SrMoIr (P4/nmm)

SrMoIr was modelled from SrTaIr (P4/nmm) by replacing Ta by Mo.

Structure relaxed by r2SCAN in our DFT code. Relaxed separately: the hybrid HSE06 (our DFT code).

Computing times, on virtual CPUs of a shared AMD EPYC server
Method | k-points | One run
r2SCAN (our DFT code) | 8×8×5 | 39 s on 1 CPU
SCAN (VASP) | 8×8×5 | not given
MS-B86bl (VASP) | 8×8×5 | not given
HSE06 (our DFT code) | 7×7×4 | 58 s on 4 CPUs
HSE12s (our DFT code) | 7×7×4 | 56 s on 4 CPUs
PBEsol+DMFT (w2dynamics) | 8×8×6 | not given
One run is the wall time to compute the 6-atom cell from scratch, at fixed geometry with those k-points, plus any analysis of its bands, orbitals and charges, which differs between methods. DMFT's k-points and times are for primitive cells, which can have fewer atoms, and one run covers its bands and all the iterations of its loop.

The plasma energy is the unscreened one, from the bands' slopes on the Fermi surface, which was sampled on a fine grid of its own, and not on the k-mesh. It is not the plasmon's energy, which is shifted by transitions between bands. Among metals that have been measured, Drude fits to optical data mostly come within 10% of such values for simple and noble metals. They are up to about 40% lower for transition metals and their compounds, and lower still for strongly correlated ones. The mean over directions is a root mean square, and can be far from the value in any one direction: here the values in the basal plane and along c differ by a factor of up to 2.7. Spin-orbit coupling can matter with Ir: in tests on metals with 5d elements, it lowered the plasma energy by 5% typically and 17% at most. The resistivity is only the part that phonons cause in a perfect, ordered crystal, by the Boltzmann equation with harmonic phonons and no thermal expansion. In tests, half of 74 compounds measured 1.1 to 2 times r2SCAN's value, or 1.2 to 2.1 times PBEsol's, in part from their defects. A quarter measured more, carbides often several times as much, and a few about a third less than was computed. Spin-orbit coupling is left out, and can matter with Ir: in tests with Ta, W, Re, Ir and Pt, leaving it out put the resistivity 4 to 36% low. The mean over directions is the inverse of the mean conductivity, and is near a polycrystal's value. HSE06 tends to make a metal's bands too wide and its moments too large, so a GGA is often nearer to measurement.

Property | Method and value
Formation energy (eV/atom) | r2SCAN gives −0.106, HSE06 gives −0.028
Volume per atom (Å³) | r2SCAN gives 24.20, HSE06 gives 24.11
Resistivity from phonons at 300 K (mean over directions), in μΩ cm | r2SCAN gives 33.2
Drude plasma energy (mean over directions), in eV | r2SCAN gives 3.59

It has no band gap in r2SCAN. It has none in HSE06 or HSE12s either. Dynamical mean-field theory (PBEsol+DMFT in w2dynamics; U = 3.2 eV and J = 0.53 eV on Mo d) describes the paramagnet at 600 K. Such results depend on U and J. The paramagnet is a Fermi liquid. It has a mass enhancement of 1.1 and no large unscreened d moment.

At 0 K, r2SCAN finds no imaginary vibration in a supercell of 108 atoms.

The crystal is tetragonal, P4/nmm (No. 129, origin choice 1), with a = 4.564 Å, c = 6.971 Å. Its sites are Sr 2c (1/2, 0, 0.355); Mo 2a (0, 0, 0); Ir 2c (0, 1/2, 0.151).